TaTi2Mo3 (I4/mmm)

This crystal was built from TaNb2Mo3 (P4/mmm) by rearranging the Nb and Ta atoms into a pattern of space group I4/mmm, then replacing Nb by Ti.

r2SCAN: meta-GGA DFT (our DFT code), gave the structure
HSE06: hybrid DFT (our DFT code), relaxed for itself
PBEsol: plane-wave DFT (our DFT code), relaxed for itself
PET-MAD-S 1.6: machine-learned potential, relaxed for itself

Computing times, on virtual CPUs of a shared Intel Xeon server
Method | k-points | One run
r2SCAN (our DFT code) | 8×8×8 | 3.3 min on 1 CPU
r2SCAN (VASP) | 8×8×8 | not given
PBEsol (our DFT code) | 8×8×8 | 2.1 min on 1 CPU
r2SCAN+SOC (our DFT code) | 8×8×8 | 9 min on 2 CPUs
HSE06 (our DFT code) | 8×8×8 | 97 s on 16 CPUs
PET-MAD-S 1.6 | n/a | under 1 s on 1 CPU
One run is the wall time to compute the 12-atom cell from scratch, at fixed geometry with those k-points, plus any analysis of its bands, orbitals and charges, which differs between methods.

HSE06 tends to make a metal's bands too wide and its moments too large, so a GGA is often nearer to measurement. The density of states is a broadened average over interpolated bands, and can be 20% or more from the value at the Fermi level itself.

The crystal is tetragonal (I4/mmm). Its primitive cell in extended XYZ format, in Å:
12
Lattice="-3.1795 3.1795 0 -3.1795 -3.1795 0 3.1795 0 9.5168" pbc="T T T"
Ti 0 0 3.172
Ti -3.179 0 3.172
Ti 0 0 6.327
Ti 0 0 0.017
Ta -3.179 0 6.338
Ta -3.179 0 0.005
Mo -1.59 -1.59 4.746
Mo -1.59 1.59 4.746
Mo -1.59 -1.59 1.597
Mo -1.59 1.59 1.597
Mo -1.59 -1.59 7.93
Mo -1.59 1.59 7.93

Property | r2SCAN | HSE06 | PBEsol | PET-MAD-S 1.6
Formation energy (eV/atom) | −0.073 | −0.020 | −0.094 | −0.121
Volume per atom (Å³) | 16.03 | 15.88 | 15.66 | 16.26
Bulk modulus (GPa) | n/a | n/a | 203 | 168
Density of states within 0.4 eV of E_F (states/eV per atom) | 1.31 | 1.13 | 1.29 | n/a
Shear modulus (GPa) | n/a | n/a | 38 | 41
Debye temperature from elasticity (K) | n/a | n/a | 264 | 275

It has no band gap in r2SCAN, and the states at the Fermi level are mainly Mo d and Ti d. It has none in HSE06 either.

At 0 K, PBEsol finds no imaginary vibration at the zone centre.